Relaxed structures: NbSnS3Se

In NbSnS3Se, one Sn atom in 6 (next to 6 S) was replaced by Sb, Pb or Bi. All runs used one cell of 36 atoms, in which the atoms and the lattice relaxed.

NbSnS3Se (P3m1), relaxed in r2SCAN+D3(BJ):
{"group": "P3m1", "cell": {"a": 3.558, "c": 23.945}, "sites": [["Nb", "1c", "2/3", "1/3", 0.003], ["Nb", "1c", "2/3", "1/3", 0.253], ["S", "1a", 0, 0, 0.0635], ["S", "1a", 0, 0, 0.3124], ["S", "1a", 0, 0, 0.5584], ["S", "1b", "1/3", "2/3", 0.4333], ["S", "1b", "1/3", "2/3", 0.6861], ["S", "1b", "1/3", "2/3", 0.9427], ["Se", "1a", 0, 0, 0.818], ["Se", "1b", "1/3", "2/3", 0.1848], ["Sn", "1c", "2/3", "1/3", 0.4959], ["Sn", "1c", "2/3", "1/3", 0.7489]]}

NbSnS3Se (P3m1), relaxed in rVV10:
{"group": "P3m1", "cell": {"a": 3.62, "c": 23.842}, "sites": [["Nb", "1c", "2/3", "1/3", 0.0028], ["Nb", "1c", "2/3", "1/3", 0.2539], ["S", "1a", 0, 0, 0.064], ["S", "1a", 0, 0, 0.3139], ["S", "1a", 0, 0, 0.5604], ["S", "1b", "1/3", "2/3", 0.4321], ["S", "1b", "1/3", "2/3", 0.6835], ["S", "1b", "1/3", "2/3", 0.9417], ["Se", "1a", 0, 0, 0.8193], ["Se", "1b", "1/3", "2/3", 0.1842], ["Sn", "1c", "2/3", "1/3", 0.4963], ["Sn", "1c", "2/3", "1/3", 0.748]]}

NbSnS3Se (P3m1), relaxed in r2SCAN+rVV10:
{"group": "P3m1", "cell": {"a": 3.562, "c": 24.03}, "sites": [["Nb", "1c", "2/3", "1/3", 0.747], ["Nb", "1c", "2/3", "1/3", 0.9971], ["S", "1a", 0, 0, 0.4417], ["S", "1a", 0, 0, 0.6877], ["S", "1a", 0, 0, 0.9367], ["S", "1b", "1/3", "2/3", 0.0572], ["S", "1b", "1/3", "2/3", 0.3138], ["S", "1b", "1/3", "2/3", 0.5665], ["Se", "1a", 0, 0, 0.1822], ["Se", "1b", "1/3", "2/3", 0.815], ["Sn", "1c", "2/3", "1/3", 0.2511], ["Sn", "1c", "2/3", "1/3", 0.504]]}

Sb substituting for Sn (next to 6 S) in NbSnS3Se (P3m1), 1 in 6, relaxed in r2SCAN+D3(BJ):
{"group": "P31m", "cell": {"a": 6.171, "c": 23.983}, "sites": [["Nb", "1a", 0, 0, 0.7477], ["Nb", "1a", 0, 0, 0.997], ["Nb", "2b", "1/3", "2/3", 0.7477], ["Nb", "2b", "1/3", "2/3", 0.997], ["S", "3c", 0, 0.3333, 0.3132], ["S", "3c", 0, "1/3", 0.0571], ["S", "3c", 0, 0.3395, 0.5673], ["S", "3c", 0, 0.6603, 0.4407], ["S", "3c", 0, 0.6665, 0.6885], ["S", "3c", 0, 0.6667, 0.9367], ["Sb", "1a", 0, 0, 0.5039], ["Se", "3c", 0, 0.3333, 0.8157], ["Se", "3c", 0, 0.6665, 0.1816], ["Sn", "1a", 0, 0, 0.2505], ["Sn", "2b", "1/3", "2/3", 0.2506], ["Sn", "2b", "1/3", "2/3", 0.504]]}

Sb substituting for Sn (next to 6 S) in NbSnS3Se (P3m1), 1 in 6, relaxed in rVV10:
{"group": "P31m", "cell": {"a": 6.278, "c": 23.902}, "sites": [["Nb", "1a", 0, 0, 0.7468], ["Nb", "1a", 0, 0, 0.9974], ["Nb", "2b", "1/3", "2/3", 0.7469], ["Nb", "2b", "1/3", "2/3", 0.9974], ["S", "3c", 0, 0.3333, 0.3157], ["S", "3c", 0, 0.3333, 0.0582], ["S", "3c", 0, 0.3407, 0.5685], ["S", "3c", 0, 0.6594, 0.4383], ["S", "3c", 0, 0.6664, 0.6872], ["S", "3c", 0, 0.6667, 0.9364], ["Sb", "1a", 0, 0, 0.5033], ["Se", "3c", 0, 0.3333, 0.8163], ["Se", "3c", 0, 0.6665, 0.1803], ["Sn", "1a", 0, 0, 0.2514], ["Sn", "2b", "1/3", "2/3", 0.2515], ["Sn", "2b", "1/3", "2/3", 0.5034]]}

Sb substituting for Sn (next to 6 S) in NbSnS3Se (P3m1), 1 in 6, relaxed in r2SCAN+rVV10:
{"group": "P31m", "cell": {"a": 6.178, "c": 24.072}, "sites": [["Nb", "1a", 0, 0, 0.7477], ["Nb", "1a", 0, 0, 0.9971], ["Nb", "2b", "1/3", "2/3", 0.7478], ["Nb", "2b", "1/3", "2/3", 0.9971], ["S", "3c", 0, 0.3333, 0.313], ["S", "3c", 0, 0.3333, 0.0571], ["S", "3c", 0, 0.3395, 0.5671], ["S", "3c", 0, 0.6603, 0.4407], ["S", "3c", 0, 0.6665, 0.6887], ["S", "3c", 0, 0.6667, 0.937], ["Sb", "1a", 0, 0, 0.5038], ["Se", "3c", 0, 0.3333, 0.8155], ["Se", "3c", 0, 0.6666, 0.1818], ["Sn", "1a", 0, 0, 0.2505], ["Sn", "2b", "1/3", "2/3", 0.2505], ["Sn", "2b", "1/3", "2/3", 0.5039]]}

Pb substituting for Sn (next to 6 S) in NbSnS3Se (P3m1), 1 in 6, relaxed in r2SCAN+D3(BJ):
{"group": "P31m", "cell": {"a": 6.185, "c": 23.901}, "sites": [["Nb", "1a", 0, 0, 0.7471], ["Nb", "1a", 0, 0, 0.9968], ["Nb", "2b", "1/3", "2/3", 0.7472], ["Nb", "2b", "1/3", "2/3", 0.9968], ["Pb", "1a", 0, 0, 0.5045], ["S", "3c", 0, 0.333, 0.3134], ["S", "3c", 0, 0.3333, 0.057], ["S", "3c", 0, 0.3451, 0.5687], ["S", "3c", 0, 0.655, 0.4404], ["S", "3c", 0, 0.6665, 0.688], ["S", "3c", 0, 0.6667, 0.9365], ["Se", "3c", 0, 0.3333, 0.8152], ["Se", "3c", 0, 0.6665, 0.1816], ["Sn", "1a", 0, 0, 0.2506], ["Sn", "2b", "1/3", "2/3", 0.2508], ["Sn", "2b", "1/3", "2/3", 0.5045]]}

Pb substituting for Sn (next to 6 S) in NbSnS3Se (P3m1), 1 in 6, relaxed in rVV10:
{"group": "P31m", "cell": {"a": 6.293, "c": 23.823}, "sites": [["Nb", "1a", 0, 0, 0.7461], ["Nb", "1a", 0, 0, 0.9973], ["Nb", "2b", "1/3", "2/3", 0.7463], ["Nb", "2b", "1/3", "2/3", 0.9972], ["Pb", "1a", 0, 0, 0.5038], ["S", "3c", 0, 0.3328, 0.3161], ["S", "3c", 0, "1/3", 0.0581], ["S", "3c", 0, 0.3466, 0.5698], ["S", "3c", 0, 0.6536, 0.438], ["S", "3c", 0, 0.6663, 0.6865], ["S", "3c", 0, 0.6667, 0.9362], ["Se", "3c", 0, 0.3332, 0.8158], ["Se", "3c", 0, 0.6662, 0.1805], ["Sn", "1a", 0, 0, 0.2516], ["Sn", "2b", "1/3", "2/3", 0.2519], ["Sn", "2b", "1/3", "2/3", 0.5037]]}

Pb substituting for Sn (next to 6 S) in NbSnS3Se (P3m1), 1 in 6, relaxed in r2SCAN+rVV10:
{"group": "P31m", "cell": {"a": 6.191, "c": 23.999}, "sites": [["Nb", "1a", 0, 0, 0.7471], ["Nb", "1a", 0, 0, 0.9969], ["Nb", "2b", "1/3", "2/3", 0.7471], ["Nb", "2b", "1/3", "2/3", 0.9969], ["Pb", "1a", 0, 0, 0.5043], ["S", "3c", 0, 0.333, 0.3133], ["S", "3c", 0, 0.3333, 0.0569], ["S", "3c", 0, 0.3452, 0.5684], ["S", "3c", 0, 0.6548, 0.4405], ["S", "3c", 0, 0.6665, 0.6881], ["S", "3c", 0, 0.6667, 0.9368], ["Se", "3c", 0, 0.3333, 0.815], ["Se", "3c", 0, 0.6664, 0.1819], ["Sn", "1a", 0, 0, 0.2507], ["Sn", "2b", "1/3", "2/3", 0.2509], ["Sn", "2b", "1/3", "2/3", 0.5043]]}

Bi substituting for Sn (next to 6 S) in NbSnS3Se (P3m1), 1 in 6, relaxed in r2SCAN+D3(BJ):
{"group": "P31m", "cell": {"a": 6.198, "c": 23.96}, "sites": [["Bi", "1a", 0, 0, 0.5035], ["Nb", "1a", 0, 0, 0.7479], ["Nb", "1a", 0, 0, 0.997], ["Nb", "2b", "1/3", "2/3", 0.748], ["Nb", "2b", "1/3", "2/3", 0.997], ["S", "3c", 0, 0.3327, 0.3124], ["S", "3c", 0, 0.3333, 0.0568], ["S", "3c", 0, 0.3523, 0.5691], ["S", "3c", 0, 0.6447, 0.4397], ["S", "3c", 0, 0.6667, 0.9369], ["S", "3c", 0, 0.6667, 0.6891], ["Se", "3c", 0, 0.3334, 0.8158], ["Se", "3c", 0, 0.6662, 0.1811], ["Sn", "1a", 0, 0, 0.2499], ["Sn", "2b", "1/3", "2/3", 0.2502], ["Sn", "2b", "1/3", "2/3", 0.5046]]}

Bi substituting for Sn (next to 6 S) in NbSnS3Se (P3m1), 1 in 6, relaxed in rVV10:
{"group": "P31m", "cell": {"a": 6.303, "c": 23.883}, "sites": [["Bi", "1a", 0, 0, 0.5026], ["Nb", "1a", 0, 0, 0.7469], ["Nb", "1a", 0, 0, 0.9973], ["Nb", "2b", "1/3", "2/3", 0.7472], ["Nb", "2b", "1/3", "2/3", 0.9973], ["S", "3c", 0, 0.3322, 0.3151], ["S", "3c", 0, 0.3333, 0.0578], ["S", "3c", 0, 0.3524, 0.5702], ["S", "3c", 0, 0.6439, 0.4374], ["S", "3c", 0, 0.6665, 0.6878], ["S", "3c", 0, 0.6666, 0.9365], ["Se", "3c", 0, 0.3333, 0.8164], ["Se", "3c", 0, 0.6657, 0.1798], ["Sn", "1a", 0, 0, 0.2507], ["Sn", "2b", "1/3", "2/3", 0.2514], ["Sn", "2b", "1/3", "2/3", 0.504]]}

Bi substituting for Sn (next to 6 S) in NbSnS3Se (P3m1), 1 in 6, relaxed in r2SCAN+rVV10:
{"group": "P31m", "cell": {"a": 6.205, "c": 24.043}, "sites": [["Bi", "1a", 0, 0, 0.5033], ["Nb", "1a", 0, 0, 0.7478], ["Nb", "1a", 0, 0, 0.9971], ["Nb", "2b", "1/3", "2/3", 0.7479], ["Nb", "2b", "1/3", "2/3", 0.9971], ["S", "3c", 0, 0.3326, 0.3122], ["S", "3c", 0, 0.3333, 0.0568], ["S", "3c", 0, 0.3522, 0.5689], ["S", "3c", 0, 0.6445, 0.4397], ["S", "3c", 0, 0.6667, 0.6892], ["S", "3c", 0, 0.6667, 0.9371], ["Se", "3c", 0, 0.3334, 0.8156], ["Se", "3c", 0, 0.6661, 0.1813], ["Sn", "1a", 0, 0, 0.2498], ["Sn", "2b", "1/3", "2/3", 0.2502], ["Sn", "2b", "1/3", "2/3", 0.5045]]}
